Relaxed structures: CuIn4

Films of CuIn4 with (001) faces were cut to different thicknesses. Each has the bulk's composition, and bare surfaces. Indices refer to the conventional cell of the ordered crystal (C2/m). On the tetragonal axes of the simpler crystal in which Cu and In aren't told apart, (001) is of the type {001}. The in-plane lattice was held at the bulk's, and all atoms relaxed.

The (001) surface of CuIn4 (P4/nbm), 5.8 Å film, relaxed in PBEsol:
10
Lattice="6.2512 0 0 0 6.2512 0 0 0 15.9927" pbc="T T F"
In 2.036 1.09 6.544
In 5.161 2.036 6.542
In 1.09 4.216 6.542
In 4.216 5.161 6.544
Cu 0 0 7.996
Cu 3.126 3.126 7.996
In 1.09 2.036 9.449
In 5.161 4.216 9.449
In 4.216 1.09 9.45
In 2.036 5.161 9.45

The (001) surface of CuIn4 (P4/nbm), 5.8 Å film, relaxed in r2SCAN:
10
Lattice="6.2887 -0.0001 0 -0.0001 6.2887 0 0 0 15.9927" pbc="T T F"
In 2.038 1.106 6.531
In 5.183 2.038 6.531
In 1.106 4.25 6.531
In 4.25 5.183 6.531
Cu 0 0 7.996
Cu 3.144 3.144 7.996
In 4.25 1.106 9.462
In 1.106 2.038 9.462
In 5.183 4.25 9.462
In 2.038 5.183 9.462

The (001) surface of CuIn4 (P4/nbm), 11.5 Å film, relaxed in PBEsol:
20
Lattice="6.2512 0 0 0 6.2512 0 0 0 21.7616" pbc="T T F"
In 2.014 1.108 6.584
In 5.139 2.014 6.584
In 1.108 4.233 6.583
In 4.233 5.139 6.584
Cu 3.124 3.123 8.047
Cu 6.249 6.249 8.047
In 4.246 1.12 9.511
In 1.12 2.001 9.511
In 5.127 4.246 9.511
In 2.001 5.127 9.51
In 2.005 1.125 12.251
In 5.131 2.005 12.25
In 1.125 4.25 12.251
In 4.25 5.131 12.251
Cu 0.002 0.002 13.715
Cu 3.128 3.128 13.715
In 4.238 1.112 15.178
In 1.112 2.018 15.178
In 5.143 4.238 15.178
In 2.018 5.143 15.178

The (001) surface of CuIn4 (P4/nbm), 11.5 Å film, relaxed in r2SCAN:
20
Lattice="6.2887 -0.0001 0 -0.0001 6.2887 0 0 0 21.7616" pbc="T T F"
In 2.008 1.129 6.53
In 5.153 2.008 6.531
In 1.129 4.274 6.529
In 4.273 5.152 6.53
Cu 3.141 3.14 8.003
Cu 6.285 6.285 8.003
In 4.295 1.151 9.492
In 1.151 1.985 9.491
In 5.129 4.296 9.491
In 1.984 5.129 9.489
In 1.993 1.16 12.271
In 5.138 1.993 12.27
In 1.16 4.304 12.272
In 4.304 5.137 12.271
Cu 0.004 0.004 13.759
Cu 3.148 3.148 13.759
In 4.28 1.136 15.23
In 1.136 2.015 15.232
In 5.16 4.281 15.232
In 2.015 5.159 15.233

The (001) surface of CuIn4 (P4/nbm), 17.3 Å film, relaxed in PBEsol:
30
Lattice="6.2512 0 0 0 6.2512 0 0 0 27.5304" pbc="T T F"
In 2.022 1.097 6.601
In 5.147 2.022 6.602
In 1.098 4.223 6.6
In 4.223 5.147 6.601
Cu 3.122 3.122 8.023
Cu 6.248 6.248 8.023
In 4.236 1.11 9.522
In 1.11 2.009 9.521
In 5.135 4.236 9.521
In 2.009 5.135 9.52
In 1.977 1.149 12.272
In 5.102 1.977 12.272
In 1.149 4.275 12.272
In 4.275 5.102 12.272
Cu 0 0 13.765
Cu 3.126 3.126 13.765
In 4.275 1.149 15.259
In 1.149 1.976 15.259
In 5.102 4.275 15.259
In 1.976 5.102 15.258
In 2.016 1.117 18.01
In 5.141 2.016 18.009
In 1.117 4.242 18.011
In 4.242 5.141 18.01
Cu 0.003 0.003 19.508
Cu 3.129 3.129 19.508
In 4.229 1.104 20.928
In 1.104 2.028 20.929
In 5.154 4.23 20.929
In 2.028 5.153 20.93
